Relaxed structures: InGaN2

In InGaN2, every Ga atom was replaced by B or Sc. Each began in the structure of InGaN2, and the atoms and the lattice relaxed within its symmetry.

InGaN2 (P-4m2), relaxed in PBEsol (VASP):
{"group": "P-4m2", "cell": {"a": 3.337, "c": 4.784}, "sites": [["Ga", "1a", 0, 0, 0], ["In", "1c", 0.5, 0.5, 0.5], ["N", "2g", 0, 0.5, 0.2199]]}

InGaN2 (P-4m2), relaxed in MS2 (GPAW):
{"group": "P-4m2", "cell": {"a": 3.362, "c": 4.807}, "sites": [["Ga", "1a", 0, 0, 0], ["In", "1c", 0.5, 0.5, 0.5], ["N", "2g", 0, 0.5, 0.2244]]}

InBN2 (P-4m2), relaxed in MS2 (GPAW):
{"group": "P-4m2", "cell": {"a": 2.905, "c": 4.681}, "sites": [["B", "1a", 0, 0, 0], ["In", "1c", 0.5, 0.5, 0.5], ["N", "2g", 0, 0.5, 0.1718]]}

InScN2 (P-4m2), relaxed in PBEsol (VASP):
{"group": "P-4m2", "cell": {"a": 3.499, "c": 4.848}, "sites": [["In", "1c", 0.5, 0.5, 0.5], ["N", "2g", 0, 0.5, 0.2365], ["Sc", "1a", 0, 0, 0]]}

InScN2 (P-4m2), relaxed in MS2 (GPAW):
{"group": "P-4m2", "cell": {"a": 3.515, "c": 4.853}, "sites": [["In", "1c", 0.5, 0.5, 0.5], ["N", "2g", 0, 0.5, 0.2373], ["Sc", "1a", 0, 0, 0]]}

InScN2 (P-4m2), held on the lattice of InGaN2, relaxed in PBEsol (VASP):
{"group": "P-4m2", "cell": {"a": 3.337, "c": 4.784}, "sites": [["In", "1c", 0.5, 0.5, 0.5], ["N", "2g", 0, 0.5, 0.2379], ["Sc", "1a", 0, 0, 0]]}

InScN2 (P-4m2), held on the lattice of InGaN2, relaxed in MS2 (GPAW):
{"group": "P-4m2", "cell": {"a": 3.362, "c": 4.807}, "sites": [["In", "1c", 0.5, 0.5, 0.5], ["N", "2g", 0, 0.5, 0.2386], ["Sc", "1a", 0, 0, 0]]}
